Relaxed structures: MgSc2Ga2

Biaxial strain was applied to MgSc2Ga2 in the (001) plane. Positive strain is tensile. The atoms and the rest of the lattice relaxed, so that the only stress is the imposed one.

MgSc2Ga2 (P4/mbm), relaxed in SCAN (VASP):
{"group": "P4/mbm", "cell": {"a": 7.16, "c": 3.846}, "sites": [["Ga", "4g", 0.1248, 0.3752, 0], ["Mg", "2a", 0, 0, 0], ["Sc", "4h", 0.1735, 0.6735, 0.5]]}

MgSc2Ga2 (P4/mbm), +0.5% biaxial strain in the (001) plane, relaxed in r2SCAN (VASP):
{"group": "P4/mbm", "cell": {"a": 7.225, "c": 3.823}, "sites": [["Ga", "4g", 0.1235, 0.3765, 0], ["Mg", "2a", 0, 0, 0], ["Sc", "4h", 0.1748, 0.6748, 0.5]]}

MgSc2Ga2 (P4/mbm), +0.5% biaxial strain in the (001) plane, relaxed in PBEsol (VASP):
{"group": "P4/mbm", "cell": {"a": 7.21, "c": 3.74}, "sites": [["Ga", "4g", 0.1239, 0.3761, 0], ["Mg", "2a", 0, 0, 0], ["Sc", "4h", 0.1745, 0.6745, 0.5]]}

MgSc2Ga2 (P4/mbm), +1% biaxial strain in the (001) plane, relaxed in r2SCAN (VASP):
{"group": "P4/mbm", "cell": {"a": 7.261, "c": 3.796}, "sites": [["Ga", "4g", 0.1231, 0.3769, 0], ["Mg", "2a", 0, 0, 0], ["Sc", "4h", 0.1751, 0.6751, 0.5]]}

MgSc2Ga2 (P4/mbm), +1% biaxial strain in the (001) plane, relaxed in PBEsol (VASP):
{"group": "P4/mbm", "cell": {"a": 7.246, "c": 3.713}, "sites": [["Ga", "4g", 0.1235, 0.3765, 0], ["Mg", "2a", 0, 0, 0], ["Sc", "4h", 0.1748, 0.6748, 0.5]]}

MgSc2Ga2 (P4/mbm), +1.5% biaxial strain in the (001) plane, relaxed in r2SCAN (VASP):
{"group": "P4/mbm", "cell": {"a": 7.297, "c": 3.768}, "sites": [["Ga", "4g", 0.1228, 0.3772, 0], ["Mg", "2a", 0, 0, 0], ["Sc", "4h", 0.1755, 0.6755, 0.5]]}

MgSc2Ga2 (P4/mbm), +1.5% biaxial strain in the (001) plane, relaxed in PBEsol (VASP):
{"group": "P4/mbm", "cell": {"a": 7.282, "c": 3.686}, "sites": [["Ga", "4g", 0.1232, 0.3768, 0], ["Mg", "2a", 0, 0, 0], ["Sc", "4h", 0.1752, 0.6752, 0.5]]}

MgSc2Ga2 (P4/mbm), +1.5% biaxial strain in the (001) plane, relaxed in SCAN (VASP):
{"group": "P4/mbm", "cell": {"a": 7.265, "c": 3.75}, "sites": [["Ga", "4g", 0.1238, 0.3762, 0], ["Mg", "2a", 0, 0, 0], ["Sc", "4h", 0.175, 0.675, 0.5]]}

MgSc2Ga2 (P4/mbm), +1.5% biaxial strain in the (001) plane, other dimensions held, relaxed in r2SCAN (VASP):
{"group": "P4/mbm", "cell": {"a": 7.297, "c": 3.848}, "sites": [["Ga", "4g", 0.1231, 0.3769, 0], ["Mg", "2a", 0, 0, 0], ["Sc", "4h", 0.1749, 0.6749, 0.5]]}

MgSc2Ga2 (P4/mbm), +1.5% biaxial strain in the (001) plane, other dimensions held, relaxed in PBEsol (VASP):
{"group": "P4/mbm", "cell": {"a": 7.282, "c": 3.769}, "sites": [["Ga", "4g", 0.1236, 0.3764, 0], ["Mg", "2a", 0, 0, 0], ["Sc", "4h", 0.1745, 0.6745, 0.5]]}
